Computed properties of LaGa3O6 (Pc)

LaGa3O6 was derived from In2O3 (Pbcn) by replacing In by La, then replacing 75% of the La by Ga in an ordered pattern.

PBEsol: plane-wave DFT (our DFT code), gave the structure
HSE06: hybrid DFT (VASP), at the PBEsol geometry
DSH: dielectric-dependent hybrid DFT (our DFT code), at the PBEsol geometry

Computing times, on virtual CPUs of a shared Intel Xeon server
Method | k-points | One run
PBEsol (our DFT code) | 2×3×3 | 41 s on 1 CPU
HSE06 (VASP) | 1×2×2 | not given
DSH (our DFT code) | 1×2×2 | 52 s on 1 CPU
One run is the wall time to compute the 20-atom cell from scratch, at fixed geometry with those k-points, plus any analysis of its bands, orbitals and charges, which differs between methods. One run of DSH (our DFT code) leaves out the run for its permittivity.

The HSE06 k-mesh misses a band edge, which was reached by a step of 0.22 eV along the PBEsol bands. DSH is the doubly screened hybrid on PBE, with full exact exchange at short range, a share 1/ε∞ at long range, and a range that follows from the valence electrons' density. By the cell's electronic permittivity in r2SCAN, 1/ε∞ is 22.2%.

data_LaGa3O6
_symmetry_space_group_name_H-M 'Pc'
_symmetry_Int_Tables_number 7
_cell_length_a 5.227
_cell_length_b 5.361
_cell_length_c 9.324
_cell_angle_alpha 90
_cell_angle_beta 123.75
_cell_angle_gamma 90
loop_
_atom_site_label
_atom_site_fract_x
_atom_site_fract_y
_atom_site_fract_z
O1 0.0348 0.0413 0.4627
O2 0.9478 0.5 0.4739
O3 0.4047 0.1002 0.8234
O4 0.4777 0.326 0.1578
O5 0.3176 0.4183 0.3843
O6 0.7611 0.2143 0.6553
Ga1 0.6471 0.2389 0.3948
Ga2 0.3564 0.6992 0.1078
Ga3 0.1438 0.7374 0.3926
La1 0.9089 0.2164 0.1475

Band gap (eV): PBEsol gives 2.17, HSE06 gives 3.96, DSH gives 4.96
Formation energy (eV/atom): PBEsol gives −2.227
Volume per atom (Å³): PBEsol gives 10.86
Mean static permittivity: PBEsol gives 22.6

In PBEsol the gap is indirect; the valence edge is mainly O p; the conduction edge is mainly Ga s and O s. r2SCAN in our DFT code has no result, as its relaxation didn't settle in 14 steps. The machine-learned potential SevenNet-l3i5 has no result, as it relaxes the crystal to another structure.

At 0 K, PBEsol finds no imaginary vibration at the zone centre. Its PBEsol energy of mixing from La2O3 and Ga2O3 in the Pbcn structure is +31 meV/atom.